Crystal record: Ta5Pd (Cmmm)

Ta5Pd was modelled from Nb5Pd (Cmmm) by replacing Nb by Ta.

Structure relaxed by r2SCAN in our DFT code. Relaxed separately: the hybrid HSE06 (our DFT code), PBEsol (our DFT code) and the machine-learned potential MACE-MPA-0.

Computing times, on virtual CPUs of a shared AMD EPYC server
Method | k-points | One run
r2SCAN (our DFT code) | 9×9×12 | 83 s on 1 CPU
r2SCAN (VASP) | 9×9×12 | not given
PBEsol (our DFT code) | 9×9×12 | 46 s on 1 CPU
r2SCAN (our DFT code, second run) | 9×9×12 | 57 s on 1 CPU
TM (VASP) | 9×9×12 | not given
HSE06 (our DFT code) | 7×7×10 | 45 s on 6 CPUs
HSE03 (our DFT code) | 7×7×10 | 41 s on 6 CPUs
MACE-MPA-0 | n/a | under 1 s on 1 CPU
One run is the wall time to compute the 6-atom cell from scratch, at fixed geometry with those k-points, plus any analysis of its bands, orbitals and charges, which differs between methods.

HSE06 tends to make a metal's bands too wide and its moments too large, so a GGA is often nearer to measurement. The density of states is a broadened average over interpolated bands, and can be 20% or more from the value at the Fermi level itself.

The crystal is orthorhombic (Cmmm). Its primitive cell in fractional coordinates:
a, b, c = 7.145, 7.145, 3.309 Å; α, β, γ = 90°, 90°, 141.83°
Ta 0 0 0
Ta 0.6677 0.3323 0
Ta 0.3323 0.6677 0
Ta 0.8353 0.1647 0.5
Ta 0.1647 0.8353 0.5
Pd 0.5 0.5 0.5

Property | r2SCAN | HSE06 | PBEsol | MACE-MPA-0
Formation energy (eV/atom) | −0.074 | −0.109 | −0.089 | −0.093
Volume per atom (Å³) | 17.40 | 17.43 | 17.06 | 17.74
Bulk modulus (GPa) | n/a | n/a | 213 | 209
Density of states at E_F (states/eV per atom) | 0.83 | 0.62 | 0.86 | n/a
Shear modulus (GPa) | n/a | n/a | 72 | 54
Debye temperature from elasticity (K) | n/a | n/a | 272 | 238
Highest phonon at Γ (cm⁻¹) | 182 | 182 | 185 | 158

It has no band gap in r2SCAN, and the states at the Fermi level are mainly Ta d. It has none in HSE06 or HSE03 either.

At 0 K, r2SCAN finds no imaginary vibration at the zone centre, though MACE-MPA-0 finds it unstable, with imaginary vibration in a supercell of 24 atoms (down to 27i cm⁻¹).